Relaxed structures: Hg7SeTe6

In Hg7SeTe6, one Te atom in 18 (site 2 of 6) was replaced by Br or Sb. All runs used one cell of 42 atoms, in which the atoms and the lattice relaxed.

Hg7SeTe6 (Cm), relaxed in GAM (VASP):
{"group": "Cm", "cell": {"a": 8.279, "b": 4.779, "c": 27.431, "beta": 95.78}, "sites": [["Hg", "2a", 0.0728, 0.5, 0.7185], ["Hg", "2a", 0.1429, 0, 0.4284], ["Hg", "2a", 0.2126, 0.5, 0.1384], ["Hg", "2a", 0.2876, 0, 0.8629], ["Hg", "2a", 0.3578, 0.5, 0.5736], ["Hg", "2a", 0.4276, 0, 0.2833], ["Hg", "2a", 0.498, 0.5, 0.9939], ["Se", "2a", 0.4642, 0.5, 0.8924], ["Te", "2a", 0.0369, 0.5, 0.6106], ["Te", "2a", 0.1069, 0, 0.3207], ["Te", "2a", 0.1771, 0.5, 0.031], ["Te", "2a", 0.2517, 0, 0.755], ["Te", "2a", 0.3221, 0.5, 0.4657], ["Te", "2a", 0.3919, 0, 0.1758]]}

Hg7SeTe6 (Cm), relaxed in r2SCAN+D3(BJ) (our DFT code):
{"group": "Cm", "cell": {"a": 7.935, "b": 4.58, "c": 26.326, "beta": 95.78}, "sites": [["Hg", "2a", 0.0729, 0.5, 0.7187], ["Hg", "2a", 0.1427, 0, 0.4283], ["Hg", "2a", 0.2125, 0.5, 0.1378], ["Hg", "2a", 0.288, 0, 0.8643], ["Hg", "2a", 0.3578, 0.5, 0.5735], ["Hg", "2a", 0.4277, 0, 0.2831], ["Hg", "2a", 0.4977, 0.5, 0.9934], ["Se", "2a", 0.4639, 0.5, 0.8916], ["Te", "2a", 0.037, 0.5, 0.6109], ["Te", "2a", 0.107, 0, 0.3207], ["Te", "2a", 0.1769, 0.5, 0.0304], ["Te", "2a", 0.252, 0, 0.7558], ["Te", "2a", 0.322, 0.5, 0.4658], ["Te", "2a", 0.3919, 0, 0.1756]]}

Hg7SeTe6 (Cm), relaxed in rev-vdW-DF2 (CP2K):
{"group": "Cm", "cell": {"a": 8.093, "b": 4.67, "c": 26.826, "beta": 95.78}, "sites": [["Hg", "2a", 0.0027, 0, 0.007], ["Hg", "2a", 0.0724, 0.5, 0.7169], ["Hg", "2a", 0.1419, 0, 0.4263], ["Hg", "2a", 0.2121, 0.5, 0.1354], ["Hg", "2a", 0.2874, 0, 0.8623], ["Hg", "2a", 0.3573, 0.5, 0.5716], ["Hg", "2a", 0.427, 0, 0.2811], ["Se", "2a", 0.0363, 0, 0.1087], ["Te", "2a", 0.108, 0.5, 0.8246], ["Te", "2a", 0.1779, 0, 0.5341], ["Te", "2a", 0.2479, 0.5, 0.244], ["Te", "2a", 0.3234, 0, 0.9698], ["Te", "2a", 0.393, 0.5, 0.6793], ["Te", "2a", 0.4627, 0, 0.389]]}

Br substituting for Te (site 2 of 6) in Hg7SeTe6 (Cm), 1 in 18, relaxed in r2SCAN (our DFT code):
42
Lattice="0 8.0354 0.0007 -6.9637 -4.0177 -0.0003 -0.0001 -2.6756 26.2088" pbc="T T T"
Te -4.641 -2.683 0.775
Te -2.321 1.332 0.759
Te -0.001 5.352 0.776
Hg -4.637 -2.677 3.615
Hg -2.321 1.333 3.598
Hg -0.005 5.358 3.616
Te -2.321 -1.339 4.587
Te -4.64 2.674 4.566
Te -0.002 2.674 4.566
Hg -2.321 -1.333 7.421
Hg -4.64 2.68 7.392
Hg -0.002 2.68 7.392
Te -6.958 -4.015 8.377
Te -4.649 0.003 8.377
Te -2.321 4.016 8.377
Hg -6.848 -3.943 11.198
Hg -4.758 0.074 11.198
Hg -2.322 3.893 11.198
Te -4.562 -2.627 12.172
Te -2.321 1.253 12.17
Te -0.08 5.409 12.172
Hg -4.94 -2.843 14.908
Hg -6.666 1.174 14.908
Hg -2.321 1.704 14.903
Br -2.322 -1.34 15.955
Te -4.643 2.684 16.133
Te 0 2.684 16.133
Hg -2.322 -1.338 18.87
Hg -4.642 2.68 19.101
Hg -0.001 2.68 19.102
Te -4.612 -0.018 19.785
Te -0.031 -0.018 19.785
Te -2.321 4.054 19.788
Hg -4.607 -0.021 22.725
Hg -0.036 -0.021 22.725
Hg -2.321 4.058 22.728
Se -4.663 -2.692 23.342
Se -6.944 1.326 23.342
Se -2.321 1.36 23.343
Hg -4.648 -2.682 26.058
Hg -6.958 1.336 26.058
Hg -2.321 1.342 26.059

Br substituting for Te (site 2 of 6) in Hg7SeTe6 (Cm), 1 in 18, relaxed in PBEsol (our DFT code):
42
Lattice="-0.0001 7.9141 0.016 -6.8969 -3.957 -0.008 0 -2.5854 26.0491" pbc="T T T"
Te -4.598 -2.649 0.776
Te -2.299 1.307 0.777
Te -0.001 5.265 0.792
Hg -4.591 -2.63 3.584
Hg -2.299 1.321 3.584
Hg -0.006 5.284 3.6
Te -2.299 -1.325 4.568
Te -4.598 2.629 4.555
Te 0.001 2.629 4.555
Hg -6.896 -1.305 7.344
Hg -2.299 -1.3 7.375
Hg -4.598 2.652 7.352
Te -6.89 -3.954 8.33
Te -4.605 0.003 8.338
Te -2.299 3.952 8.341
Hg -6.799 -3.869 11.121
Hg -4.696 0.088 11.129
Hg -2.299 3.881 11.13
Te -4.523 -2.581 12.107
Te -2.299 1.252 12.105
Te -0.075 5.334 12.122
Hg -2.299 1.647 14.831
Hg -4.762 -2.701 14.856
Hg -6.732 1.256 14.864
Br -2.3 -1.305 15.872
Te -6.887 -1.295 16.009
Te -4.608 2.662 16.017
Hg -2.299 -1.272 18.86
Hg -4.594 2.683 18.883
Hg -0.005 2.682 18.883
Te -4.597 0.029 19.681
Te -0.002 0.028 19.681
Te -2.299 3.996 19.693
Hg -4.588 0.06 22.564
Hg -0.009 0.06 22.564
Hg -2.299 4.032 22.579
Se -4.604 -2.595 23.208
Se -6.891 1.363 23.216
Se -2.299 1.372 23.219
Hg -4.6 -2.585 25.884
Hg -6.895 1.372 25.892
Hg -2.299 1.375 25.896

Br substituting for Te (site 2 of 6) in Hg7SeTe6 (Cm), 1 in 18, relaxed in GAM (VASP):
42
Lattice="0 8.317 -0.0005 -7.2008 -4.1585 0.0002 0.0002 -2.7733 27.2737" pbc="T T T"
Te -4.801 -2.768 0.838
Te -7.199 1.391 0.838
Te -2.399 1.388 0.837
Hg -4.799 -2.768 3.778
Hg -2.4 1.385 3.78
Hg -0.001 5.549 3.777
Te -2.4 -1.384 4.782
Te -4.8 2.776 4.77
Te 0 2.776 4.77
Hg -2.4 -1.387 7.711
Hg -4.801 2.772 7.692
Hg 0 2.772 7.692
Te -7.198 -4.156 8.72
Te -4.804 0.002 8.72
Te -2.4 4.155 8.721
Hg -7.118 -4.111 11.635
Hg -4.885 0.048 11.635
Hg -2.401 4.059 11.636
Te -4.748 -2.743 12.657
Te -2.401 1.323 12.658
Te -0.053 5.574 12.657
Hg -5.032 -2.913 15.507
Hg -6.972 1.246 15.507
Hg -2.401 1.645 15.511
Br -2.399 -1.39 16.573
Te -4.802 2.767 16.703
Te 0 2.767 16.704
Hg -2.4 -1.39 19.839
Hg -4.801 2.768 19.752
Hg 0.001 2.768 19.752
Te -7.199 -4.16 20.578
Te -4.802 -0.001 20.578
Te -2.4 4.152 20.577
Hg -4.793 0 23.63
Hg -0.006 0 23.63
Hg -2.4 4.162 23.629
Se -4.804 -2.773 24.328
Se -7.196 1.386 24.326
Se -2.4 1.393 24.334
Hg -4.8 -2.77 27.142
Hg 0.001 5.547 27.139
Hg -2.4 1.389 27.153

Br substituting for Te (site 2 of 6) in Hg7SeTe6 (Cm), 1 in 18, relaxed in HSE06 (our DFT code):
42
Lattice="0.0001 8.0085 0.0008 -6.9365 -4.0043 -0.0006 0.0008 -2.6663 26.3716" pbc="T T T"
Te -4.623 -2.668 0.804
Te -2.312 1.335 0.803
Te -0.001 5.341 0.805
Hg -4.621 -2.667 3.631
Hg -2.312 1.333 3.63
Hg -0.003 5.341 3.632
Te -2.312 -1.333 4.62
Te -4.624 2.67 4.608
Te 0 2.67 4.608
Hg -2.312 -1.334 7.445
Hg -4.624 2.669 7.428
Hg 0 2.669 7.428
Te -6.933 -4.002 8.423
Te -4.627 0.002 8.423
Te -2.312 4.001 8.423
Hg -6.871 -3.964 11.236
Hg -4.69 0.041 11.236
Hg -2.311 3.928 11.237
Te -4.577 -2.641 12.23
Te -2.312 1.281 12.233
Te -0.047 5.367 12.232
Hg -4.841 -2.794 14.995
Hg -6.724 1.214 14.998
Hg -2.311 1.574 15.001
Br -2.308 -1.325 16.026
Te -4.623 2.67 16.165
Te 0 2.671 16.165
Hg -4.624 2.67 19.07
Hg 0 2.67 19.07
Hg -2.311 -1.334 19.2
Te -6.927 -3.999 19.938
Te -4.633 0.005 19.938
Te -2.312 3.995 19.939
Hg -4.623 0.004 22.908
Hg 0 0.004 22.908
Hg -2.311 4.01 22.91
Se -4.626 -2.667 23.53
Se -6.934 1.337 23.53
Se -2.312 1.34 23.53
Hg -4.625 -2.664 26.216
Hg -6.935 1.34 26.216
Hg -2.311 1.34 26.217

Br substituting for Te (site 2 of 6) in Hg7SeTe6 (Cm), 1 in 18, relaxed in rev-vdW-DF2 (CP2K):
42
Lattice="0 8.1009 0.0145 -7.0557 -4.0504 -0.0073 0.0002 -2.6525 26.6066" pbc="T T T"
Te -4.702 -2.711 0.786
Te -2.351 1.338 0.775
Te -0.001 5.39 0.8
Hg -2.351 1.353 3.648
Hg -4.694 -2.691 3.66
Hg -0.009 5.41 3.674
Te -4.703 2.692 4.646
Te 0 2.692 4.646
Te -2.352 -1.351 4.665
Hg -2.352 -1.331 7.539
Hg -4.703 2.713 7.508
Hg -0.001 2.713 7.508
Te -7.046 -4.046 8.51
Te -4.713 0.005 8.518
Te -2.352 4.046 8.521
Hg -6.921 -3.944 11.366
Hg -4.838 0.107 11.373
Hg -2.352 3.929 11.376
Te -4.603 -2.628 12.372
Te -2.352 1.252 12.37
Te -0.101 5.473 12.387
Hg -4.923 -2.797 15.176
Hg -6.838 1.252 15.183
Hg -2.354 1.705 15.153
Br -2.353 -1.334 16.166
Te -7.052 -1.331 16.394
Te -4.71 2.721 16.402
Hg -2.351 -1.303 19.102
Hg -4.697 2.74 19.364
Hg -0.005 2.74 19.364
Te -4.671 0.007 20.104
Te -0.032 0.007 20.104
Te -2.351 4.126 20.114
Hg -4.673 0.042 23.059
Hg -0.03 0.042 23.059
Hg -2.351 4.147 23.071
Se -4.723 -2.668 23.692
Se -7.036 1.382 23.699
Se -2.352 1.415 23.702
Hg -4.709 -2.655 26.427
Hg -7.049 1.395 26.434
Hg -2.352 1.403 26.437

Sb substituting for Te (site 2 of 6) in Hg7SeTe6 (Cm), 1 in 18, relaxed in r2SCAN (our DFT code):
42
Lattice="0 7.9873 0.0107 -6.9115 -3.9936 -0.0041 -0.0047 -2.6272 26.2702" pbc="T T T"
Te -4.609 -2.662 0.802
Te -6.91 1.332 0.807
Te -2.304 1.334 0.81
Hg -4.613 -2.658 3.628
Hg -6.907 1.335 3.634
Hg -2.304 1.344 3.636
Te -6.911 -1.324 4.623
Te -2.304 -1.325 4.604
Te -4.608 2.67 4.628
Hg -2.305 -1.32 7.437
Hg -4.608 2.675 7.47
Hg -0.001 2.674 7.469
Te -4.603 0.008 8.429
Te -0.006 0.009 8.429
Te -2.304 4.01 8.436
Hg -4.564 -0.012 11.28
Hg -0.047 -0.012 11.28
Hg -2.305 4.059 11.288
Te -4.64 -2.667 12.242
Te -6.882 1.326 12.247
Te -2.305 1.377 12.25
Hg -4.524 -2.595 15.123
Hg -2.307 1.266 15.132
Hg -0.092 5.394 15.132
Te -6.912 -1.311 16.008
Sb -2.307 -1.308 16.034
Te -4.613 2.682 16.013
Hg -2.308 -1.302 18.764
Hg -4.611 2.685 18.85
Hg -0.004 2.685 18.849
Te -4.606 0.021 19.844
Te -0.009 0.021 19.842
Te -2.307 4.028 19.844
Hg -6.901 -3.956 22.673
Hg -4.627 0.038 22.678
Hg -2.308 4.004 22.679
Se -4.604 -2.627 23.435
Se -2.308 1.354 23.441
Se -0.013 5.36 23.445
Hg -4.61 -2.627 26.098
Hg -2.309 1.369 26.105
Hg -0.007 5.361 26.108

Sb substituting for Te (site 2 of 6) in Hg7SeTe6 (Cm), 1 in 18, relaxed in PBEsol (our DFT code):
42
Lattice="0.0001 7.91 0.0221 -6.8454 -3.9551 -0.0108 -0.001 -2.5639 26.0259" pbc="T T T"
Te -4.566 -2.634 0.793
Te -6.843 1.321 0.804
Te -2.282 1.323 0.808
Hg -4.567 -2.626 3.593
Hg -6.841 1.329 3.604
Hg -2.282 1.335 3.608
Te -2.282 -1.309 4.564
Te -4.564 2.648 4.59
Te 0 2.648 4.59
Hg -2.282 -1.301 7.372
Hg -4.562 2.655 7.405
Hg -0.002 2.655 7.404
Te -4.559 0.013 8.352
Te -0.005 0.014 8.352
Te -2.282 3.975 8.369
Hg -4.53 0.004 11.174
Hg -0.035 0.004 11.174
Hg -2.282 4.018 11.193
Te -4.591 -2.63 12.127
Te -6.819 1.325 12.138
Te -2.282 1.365 12.142
Hg -4.485 -2.546 14.971
Hg -2.283 1.3 14.99
Hg -0.08 5.364 14.993
Te -6.842 -1.272 15.856
Sb -2.283 -1.267 15.885
Te -4.568 2.683 15.867
Hg -2.283 -1.252 18.602
Hg -4.563 2.691 18.677
Hg -0.002 2.691 18.676
Te -4.56 0.053 19.657
Te -0.005 0.053 19.657
Te -2.283 4.022 19.66
Hg -6.836 -3.886 22.457
Hg -4.575 0.069 22.468
Hg -2.283 4.003 22.473
Se -4.556 -2.569 23.214
Se -2.283 1.375 23.228
Se -0.01 5.341 23.236
Hg -4.561 -2.559 25.856
Hg -2.283 1.399 25.871
Hg -0.004 5.351 25.877

Sb substituting for Te (site 2 of 6) in Hg7SeTe6 (Cm), 1 in 18, relaxed in GAM (VASP):
42
Lattice="-0.0002 8.2843 0.0059 -7.1689 -4.142 -0.0005 -0.0094 -2.7417 27.2581" pbc="T T T"
Te -4.779 -2.762 0.849
Te -2.39 1.385 0.853
Te -0.001 5.523 0.854
Hg -4.788 -2.754 3.779
Hg -7.162 1.388 3.783
Hg -2.391 1.405 3.782
Te -7.169 -1.367 4.803
Te -2.39 -1.366 4.774
Te -4.78 2.775 4.805
Hg -2.391 -1.36 7.707
Hg -7.17 -1.36 7.755
Hg -4.781 2.783 7.757
Te -4.774 0.016 8.734
Te -0.007 0.016 8.733
Te -2.39 4.169 8.736
Hg -4.744 -0.006 11.695
Hg -0.042 -0.006 11.694
Hg -2.392 4.205 11.697
Te -4.804 -2.759 12.685
Te -7.148 1.382 12.689
Te -2.392 1.422 12.688
Hg -4.7 -2.711 15.685
Hg -2.397 1.285 15.686
Hg -0.098 5.577 15.689
Sb -2.397 -1.376 16.634
Te -4.786 2.764 16.623
Te -0.006 2.765 16.621
Hg -2.399 -1.379 19.464
Hg -4.788 2.762 19.565
Hg -0.007 2.762 19.564
Te -4.784 0 20.585
Te -0.012 0 20.583
Te -2.397 4.15 20.585
Hg -7.161 -4.13 23.505
Hg -4.805 0.012 23.507
Hg -2.398 4.135 23.508
Se -4.781 -2.749 24.344
Se -2.399 1.383 24.337
Se -0.016 5.535 24.349
Hg -4.79 -2.743 27.101
Hg -2.4 1.4 27.089
Hg -0.011 5.542 27.106

Sb substituting for Te (site 2 of 6) in Hg7SeTe6 (Cm), 1 in 18, relaxed in r2SCAN+D3(BJ) (our DFT code):
42
Lattice="0.0003 7.9346 0.0087 -6.8692 -3.9675 -0.0041 -0.0012 -2.6162 26.1237" pbc="T T T"
Te -4.582 -2.643 0.796
Te -6.867 1.324 0.8
Te -2.29 1.327 0.805
Hg -4.586 -2.646 3.604
Hg -6.863 1.321 3.609
Hg -2.29 1.331 3.614
Te -2.29 -1.322 4.577
Te -4.58 2.647 4.604
Te 0 2.648 4.604
Hg -2.29 -1.322 7.391
Hg -4.578 2.648 7.428
Hg -0.001 2.648 7.428
Te -4.573 -0.001 8.383
Te -0.006 -0.001 8.383
Te -2.29 3.975 8.393
Hg -4.531 -0.024 11.215
Hg -0.049 -0.024 11.215
Hg -2.29 4.025 11.227
Te -4.614 -2.66 12.176
Te -6.835 1.307 12.181
Te -2.29 1.362 12.184
Hg -4.495 -2.576 15.034
Hg -2.29 1.258 15.047
Hg -0.086 5.359 15.042
Te -6.867 -1.301 15.916
Sb -2.29 -1.299 15.949
Te -4.583 2.666 15.921
Hg -2.291 -1.292 18.665
Hg -4.58 2.67 18.74
Hg -0.001 2.67 18.74
Te -4.575 0.022 19.734
Te -0.006 0.023 19.734
Te -2.29 4.002 19.733
Hg -6.854 -3.931 22.551
Hg -4.596 0.037 22.555
Hg -2.291 3.975 22.554
Se -4.57 -2.611 23.298
Se -2.291 1.341 23.303
Se -0.012 5.323 23.306
Hg -4.577 -2.613 25.947
Hg -2.291 1.357 25.954
Hg -0.005 5.322 25.956

Sb substituting for Te (site 2 of 6) in Hg7SeTe6 (Cm), 1 in 18, relaxed in HSE06 (our DFT code):
42
Lattice="-0.0004 7.9702 0.0031 -6.8993 -3.9848 -0.002 0.0017 -2.6465 26.2762" pbc="T T T"
Te -4.6 -2.656 0.812
Te -6.899 1.33 0.813
Te -2.3 1.33 0.816
Hg -4.603 -2.657 3.634
Hg -6.895 1.328 3.635
Hg -2.299 1.334 3.638
Te -2.299 -1.327 4.608
Te -4.6 2.659 4.624
Te 0.001 2.659 4.624
Hg -2.299 -1.327 7.432
Hg -4.599 2.659 7.456
Hg 0.001 2.659 7.456
Te -4.595 0 8.424
Te -0.004 0 8.424
Te -2.299 3.992 8.426
Hg -4.562 -0.018 11.26
Hg -0.036 -0.019 11.26
Hg -2.299 4.029 11.262
Te -4.624 -2.668 12.238
Te -6.873 1.317 12.24
Te -2.299 1.36 12.242
Hg -4.525 -2.611 15.097
Hg -2.299 1.255 15.103
Hg -0.073 5.36 15.101
Te -6.897 -1.321 16.028
Sb -2.299 -1.32 16.037
Te -4.601 2.663 16.03
Hg -2.299 -1.319 18.761
Hg -4.599 2.665 18.874
Hg 0 2.665 18.874
Te -4.589 0.003 19.851
Te -0.009 0.003 19.851
Te -2.299 4.006 19.851
Hg -6.888 -3.97 22.684
Hg -4.608 0.015 22.685
Hg -2.299 3.982 22.686
Se -4.592 -2.644 23.448
Se -2.299 1.332 23.45
Se -0.005 5.326 23.452
Hg -4.597 -2.645 26.115
Hg -2.299 1.34 26.117
Hg 0 5.325 26.118

Sb substituting for Te (site 2 of 6) in Hg7SeTe6 (Cm), 1 in 18, relaxed in rev-vdW-DF2 (CP2K):
42
Lattice="-0.0001 8.097 0.0003 -7.0002 -4.0484 0.0026 -0.0103 -2.6978 26.6377" pbc="T T T"
Te -4.667 -2.702 0.809
Te -2.334 1.349 0.813
Te 0 5.395 0.808
Hg -4.673 -2.698 3.675
Hg -6.996 1.35 3.677
Hg -2.335 1.361 3.678
Te -7 -1.342 4.687
Te -2.334 -1.342 4.663
Te -4.668 2.707 4.687
Hg -2.335 -1.338 7.535
Hg -7.001 -1.342 7.569
Hg -4.671 2.707 7.568
Te -4.663 0.008 8.548
Te -0.008 0.008 8.548
Te -2.335 4.066 8.542
Hg -4.625 -0.017 11.439
Hg -0.048 -0.017 11.439
Hg -2.337 4.109 11.429
Te -4.7 -2.708 12.421
Te -6.972 1.34 12.421
Te -2.337 1.398 12.42
Hg -4.603 -2.669 15.335
Hg -2.341 1.258 15.332
Hg -0.083 5.431 15.331
Te -4.674 2.692 16.242
Te -0.007 2.693 16.24
Sb -2.342 -1.355 16.268
Hg -2.344 -1.358 19.052
Hg -4.675 2.689 19.119
Hg -0.009 2.689 19.117
Te -4.67 -0.009 20.128
Te -0.014 -0.01 20.125
Te -2.342 4.049 20.126
Hg -6.991 -4.04 23.007
Hg -4.695 0.006 23.008
Hg -2.342 4.026 23.007
Se -4.664 -2.693 23.754
Se -2.343 1.336 23.75
Se -0.021 5.405 23.752
Hg -2.344 1.344 26.45
Hg -4.676 -2.705 26.454
Hg -0.013 5.393 26.452
